Relaxed structures: ZnO

Films of ZnO with (110) faces were cut to different thicknesses. Each has the bulk's composition, and bare surfaces. The in-plane lattice was held at the bulk's, and all atoms relaxed.

The (110) surface of ZnO (Fm-3m), 6.0 Å film, relaxed in r2SCAN (VASP):
8
Lattice="3.0254 0 0 0 4.2785 0 0 0 17.5247" pbc="T T F"
O 1.513 0 6.544
Zn 1.513 2.139 6.639
Zn 0 0 7.857
O 0 2.139 7.963
O 1.513 0 9.562
Zn 1.513 2.139 9.668
Zn 0 0 10.886
O 0 2.139 10.981

The (110) surface of ZnO (Fm-3m), 6.0 Å film, relaxed in PBEsol+D3(BJ) (SIESTA):
8
Lattice="2.9949 0 0 0 4.2354 0 0 0 17.5247" pbc="T T F"
O 1.497 0 6.534
Zn 1.497 2.118 6.622
Zn 0 0 7.893
O 0 2.118 7.981
O 1.497 0 9.543
Zn 1.497 2.118 9.632
Zn 0 0 10.903
O 0 2.118 10.991

The (110) surface of ZnO (Fm-3m), 9.0 Å film, relaxed in r2SCAN (VASP):
12
Lattice="3.0254 0 0 0 4.2785 0 0 0 20.5412" pbc="T T F"
O 1.513 0 6.546
Zn 1.513 2.139 6.617
Zn 0 0 7.889
O 0 2.139 7.967
O 1.513 0 9.532
Zn 1.513 2.139 9.571
Zn 0 0 10.97
O 0 2.139 11.01
O 1.513 0 12.574
Zn 1.513 2.139 12.652
Zn 0 0 13.924
O 0 2.139 13.995

The (110) surface of ZnO (Fm-3m), 9.0 Å film, relaxed in PBEsol (VASP):
12
Lattice="3.0222 0 0 0 4.2741 0 0 0 20.5412" pbc="T T F"
O 1.511 0 6.545
Zn 1.511 2.137 6.616
Zn 0 0 7.888
O 0 2.137 7.973
O 1.511 0 9.529
Zn 1.511 2.137 9.574
Zn 0 0 10.967
O 0 2.137 11.013
O 1.511 0 12.568
Zn 1.511 2.137 12.653
Zn 0 0 13.925
O 0 2.137 13.996

The (110) surface of ZnO (Fm-3m), 9.0 Å film, relaxed in PBEsol+D3(BJ) (SIESTA):
12
Lattice="2.9949 0 0 0 4.2354 0 0 0 20.5412" pbc="T T F"
O 1.497 0 6.545
Zn 1.497 2.118 6.613
Zn 0 0 7.927
O 0 2.118 7.993
O 1.497 0 9.529
Zn 1.497 2.118 9.563
Zn 0 0 10.978
O 0 2.118 11.012
O 1.497 0 12.548
Zn 1.497 2.118 12.614
Zn 0 0 13.928
O 0 2.118 13.996

The (110) surface of ZnO (Fm-3m), 12.1 Å film, relaxed in r2SCAN (VASP):
16
Lattice="3.0254 0 0 0 4.2785 0 0 0 23.5577" pbc="T T F"
O 1.513 0 6.544
Zn 1.513 2.139 6.618
Zn 0 0 7.891
O 0 2.139 7.97
O 1.513 0 9.525
Zn 1.513 2.139 9.559
Zn 0 0 10.993
O 0 2.139 11.018
O 1.513 0 12.539
Zn 1.513 2.139 12.565
Zn 0 0 13.999
O 0 2.139 14.033
O 1.513 0 15.588
Zn 1.513 2.139 15.667
Zn 0 0 16.94
O 0 2.139 17.013

The (110) surface of ZnO (Fm-3m), 12.1 Å film, relaxed in PBEsol (VASP):
16
Lattice="3.0222 0 0 0 4.2741 0 0 0 23.5577" pbc="T T F"
O 1.511 0 6.545
Zn 1.511 2.137 6.612
Zn 0 0 7.894
O 0 2.137 7.972
O 1.511 0 9.524
Zn 1.511 2.137 9.554
Zn 0 0 10.992
O 0 2.137 11.018
O 1.511 0 12.54
Zn 1.511 2.137 12.566
Zn 0 0 14.003
O 0 2.137 14.033
O 1.511 0 15.586
Zn 1.511 2.137 15.663
Zn 0 0 16.945
O 0 2.137 17.013

The (110) surface of ZnO (Fm-3m), 12.1 Å film, relaxed in PBEsol+D3(BJ) (SIESTA):
16
Lattice="2.9949 0 0 0 4.2354 0 0 0 23.5577" pbc="T T F"
O 1.497 0 6.556
Zn 1.497 2.118 6.621
Zn 0 0 7.941
O 0 2.118 8.003
O 1.497 0 9.534
Zn 1.497 2.118 9.558
Zn 0 0 11.007
O 0 2.118 11.026
O 1.497 0 12.531
Zn 1.497 2.118 12.551
Zn 0 0 14
O 0 2.118 14.023
O 1.497 0 15.555
Zn 1.497 2.118 15.616
Zn 0 0 16.937
O 0 2.118 17.002

The (110) surface of ZnO (Fm-3m), 15.1 Å film, relaxed in r2SCAN (VASP):
20
Lattice="3.0254 0 0 0 4.2785 0 0 0 26.5742" pbc="T T F"
O 1.513 0 6.54
Zn 1.513 2.139 6.609
Zn 0 0 7.89
O 0 2.139 7.963
O 1.513 0 9.518
Zn 1.513 2.139 9.545
Zn 0 0 10.993
O 0 2.139 11.014
O 1.513 0 12.533
Zn 1.513 2.139 12.547
Zn 0 0 14.027
O 0 2.139 14.042
O 1.513 0 15.56
Zn 1.513 2.139 15.581
Zn 0 0 17.029
O 0 2.139 17.056
O 1.513 0 18.611
Zn 1.513 2.139 18.684
Zn 0 0 19.965
O 0 2.139 20.034

The (110) surface of ZnO (Fm-3m), 15.1 Å film, relaxed in PBEsol (VASP):
20
Lattice="3.0222 0 0 0 4.2741 0 0 0 26.5742" pbc="T T F"
O 1.511 0 6.541
Zn 1.511 2.137 6.607
Zn 0 0 7.891
O 0 2.137 7.967
O 1.511 0 9.52
Zn 1.511 2.137 9.545
Zn 0 0 10.995
O 0 2.137 11.015
O 1.511 0 12.534
Zn 1.511 2.137 12.545
Zn 0 0 14.029
O 0 2.137 14.04
O 1.511 0 15.56
Zn 1.511 2.137 15.579
Zn 0 0 17.029
O 0 2.137 17.054
O 1.511 0 18.607
Zn 1.511 2.137 18.683
Zn 0 0 19.967
O 0 2.137 20.033

The (110) surface of ZnO (Fm-3m), 15.1 Å film, relaxed in PBEsol+D3(BJ) (SIESTA):
20
Lattice="2.9949 0 0 0 4.2354 0 0 0 26.5742" pbc="T T F"
O 1.497 0 6.565
Zn 1.497 2.118 6.628
Zn 0 0 7.95
O 0 2.118 8.011
O 1.497 0 9.543
Zn 1.497 2.118 9.563
Zn 0 0 11.021
O 0 2.118 11.036
O 1.497 0 12.537
Zn 1.497 2.118 12.547
Zn 0 0 14.027
O 0 2.118 14.037
O 1.497 0 15.538
Zn 1.497 2.118 15.553
Zn 0 0 17.011
O 0 2.118 17.031
O 1.497 0 18.563
Zn 1.497 2.118 18.624
Zn 0 0 19.946
O 0 2.118 20.009
